Relaxed structures: BaCaTi2O6

Biaxial strain was applied to BaCaTi2O6 in the (111) plane. Positive strain is tensile. The atoms and the rest of the lattice relaxed, so that the only stress is the imposed one.

BaCaTi2O6 (Fm-3m), unstable to distortion according to a learned potential, relaxed in r2SCAN (our DFT code):
{"group": "Fm-3m", "cell": {"a": 7.856}, "sites": [["Ba", "4a", 0, 0, 0], ["Ca", "4b", 0, 0, 0.5], ["O", "24d", 0, 0.25, 0.25], ["Ti", "8c", 0.25, 0.25, 0.25]]}

BaCaTi2O6 (Fm-3m), unstable to distortion according to a learned potential, relaxed in r2SCAN+SOC (our DFT code):
{"group": "Fm-3m", "cell": {"a": 7.856}, "sites": [["Ba", "4a", 0, 0, 0], ["Ca", "4b", 0, 0, 0.5], ["O", "24d", 0, 0.25, 0.25], ["Ti", "8c", 0.25, 0.25, 0.25]]}

BaCaTi2O6 (Fm-3m), -1.5% biaxial strain in the (111) plane, relaxed in r2SCAN (our DFT code):
{"group": "R-3m", "cell": {"a": 5.472, "c": 13.736}, "sites": [["Ba", "3a", 0, 0, 0], ["Ca", "3b", 0, 0, 0.5], ["O", "9d", 0, 0.5, 0.5], ["O", "9e", 0, 0.5, 0], ["Ti", "6c", 0, 0, 0.25]]}

BaCaTi2O6 (Fm-3m), -1.5% biaxial strain in the (111) plane, relaxed in PBEsol (Quantum ESPRESSO):
{"group": "R-3m", "cell": {"a": 5.455, "c": 13.701}, "sites": [["Ba", "3a", 0, 0, 0], ["Ca", "3b", 0, 0, 0.5], ["O", "9d", 0, 0.5, 0.5], ["O", "9e", 0, 0.5, 0], ["Ti", "6c", 0, 0, 0.25]]}

BaCaTi2O6 (Fm-3m), -1.5% biaxial strain in the (111) plane, relaxed in r2SCAN+SOC (our DFT code):
{"group": "R-3m", "cell": {"a": 5.472, "c": 13.736}, "sites": [["Ba", "3a", 0, 0, 0], ["Ca", "3b", 0, 0, 0.5], ["O", "9d", 0, 0.5, 0.5], ["O", "9e", 0, 0.5, 0], ["Ti", "6c", 0, 0, 0.25]]}

BaCaTi2O6 (Fm-3m), -0.75% biaxial strain in the (111) plane, relaxed in r2SCAN (our DFT code):
{"group": "R-3m", "cell": {"a": 5.514, "c": 13.67}, "sites": [["Ba", "3a", 0, 0, 0], ["Ca", "3b", 0, 0, 0.5], ["O", "9d", 0, 0.5, 0.5], ["O", "9e", 0, 0.5, 0], ["Ti", "6c", 0, 0, 0.25]]}

BaCaTi2O6 (Fm-3m), -0.75% biaxial strain in the (111) plane, relaxed in PBEsol (Quantum ESPRESSO):
{"group": "R-3m", "cell": {"a": 5.497, "c": 13.632}, "sites": [["Ba", "3a", 0, 0, 0], ["Ca", "3b", 0, 0, 0.5], ["O", "9d", 0, 0.5, 0.5], ["O", "9e", 0, 0.5, 0], ["Ti", "6c", 0, 0, 0.25]]}

BaCaTi2O6 (Fm-3m), -0.75% biaxial strain in the (111) plane, relaxed in r2SCAN+SOC (our DFT code):
{"group": "R-3m", "cell": {"a": 5.514, "c": 13.671}, "sites": [["Ba", "3a", 0, 0, 0], ["Ca", "3b", 0, 0, 0.5], ["O", "9d", 0, 0.5, 0.5], ["O", "9e", 0, 0.5, 0], ["Ti", "6c", 0, 0, 0.25]]}

BaCaTi2O6 (Fm-3m), +0.75% biaxial strain in the (111) plane, relaxed in r2SCAN (our DFT code):
{"group": "R-3m", "cell": {"a": 5.597, "c": 13.547}, "sites": [["Ba", "3a", 0, 0, 0], ["Ca", "3b", 0, 0, 0.5], ["O", "9d", 0, 0.5, 0.5], ["O", "9e", 0, 0.5, 0], ["Ti", "6c", 0, 0, 0.25]]}

BaCaTi2O6 (Fm-3m), +0.75% biaxial strain in the (111) plane, relaxed in PBEsol (Quantum ESPRESSO):
{"group": "R-3m", "cell": {"a": 5.58, "c": 13.502}, "sites": [["Ba", "3a", 0, 0, 0], ["Ca", "3b", 0, 0, 0.5], ["O", "9d", 0, 0.5, 0.5], ["O", "9e", 0, 0.5, 0], ["Ti", "6c", 0, 0, 0.25]]}

BaCaTi2O6 (Fm-3m), +0.75% biaxial strain in the (111) plane, relaxed in r2SCAN+SOC (our DFT code):
{"group": "R-3m", "cell": {"a": 5.597, "c": 13.547}, "sites": [["Ba", "3a", 0, 0, 0], ["Ca", "3b", 0, 0, 0.5], ["O", "9d", 0, 0.5, 0.5], ["O", "9e", 0, 0.5, 0], ["Ti", "6c", 0, 0, 0.25]]}

BaCaTi2O6 (Fm-3m), +1.5% biaxial strain in the (111) plane, relaxed in r2SCAN (our DFT code):
{"group": "R-3m", "cell": {"a": 5.639, "c": 13.489}, "sites": [["Ba", "3a", 0, 0, 0], ["Ca", "3b", 0, 0, 0.5], ["O", "9d", 0, 0.5, 0.5], ["O", "9e", 0, 0.5, 0], ["Ti", "6c", 0, 0, 0.25]]}

BaCaTi2O6 (Fm-3m), +1.5% biaxial strain in the (111) plane, relaxed in PBEsol (Quantum ESPRESSO):
{"group": "R-3m", "cell": {"a": 5.621, "c": 13.44}, "sites": [["Ba", "3a", 0, 0, 0], ["Ca", "3b", 0, 0, 0.5], ["O", "9d", 0, 0.5, 0.5], ["O", "9e", 0, 0.5, 0], ["Ti", "6c", 0, 0, 0.25]]}

BaCaTi2O6 (Fm-3m), +1.5% biaxial strain in the (111) plane, relaxed in r2SCAN+SOC (our DFT code):
{"group": "R-3m", "cell": {"a": 5.639, "c": 13.489}, "sites": [["Ba", "3a", 0, 0, 0], ["Ca", "3b", 0, 0, 0.5], ["O", "9d", 0, 0.5, 0.5], ["O", "9e", 0, 0.5, 0], ["Ti", "6c", 0, 0, 0.25]]}

BaCaTi2O6 (Fm-3m), +1.5% biaxial strain in the (111) plane, other dimensions held, relaxed in r2SCAN (our DFT code):
{"group": "R-3m", "cell": {"a": 5.639, "c": 13.608}, "sites": [["Ba", "3a", 0, 0, 0], ["Ca", "3b", 0, 0, 0.5], ["O", "9d", 0, 0.5, 0.5], ["O", "9e", 0, 0.5, 0], ["Ti", "6c", 0, 0, 0.25]]}

BaCaTi2O6 (Fm-3m), +1.5% biaxial strain in the (111) plane, other dimensions held, relaxed in PBEsol (Quantum ESPRESSO):
{"group": "R-3m", "cell": {"a": 5.621, "c": 13.565}, "sites": [["Ba", "3a", 0, 0, 0], ["Ca", "3b", 0, 0, 0.5], ["O", "9d", 0, 0.5, 0.5], ["O", "9e", 0, 0.5, 0], ["Ti", "6c", 0, 0, 0.25]]}

BaCaTi2O6 (Fm-3m), +1.5% biaxial strain in the (111) plane, other dimensions held, relaxed in r2SCAN+SOC (our DFT code):
{"group": "R-3m", "cell": {"a": 5.639, "c": 13.607}, "sites": [["Ba", "3a", 0, 0, 0], ["Ca", "3b", 0, 0, 0.5], ["O", "9d", 0, 0.5, 0.5], ["O", "9e", 0, 0.5, 0], ["Ti", "6c", 0, 0, 0.25]]}
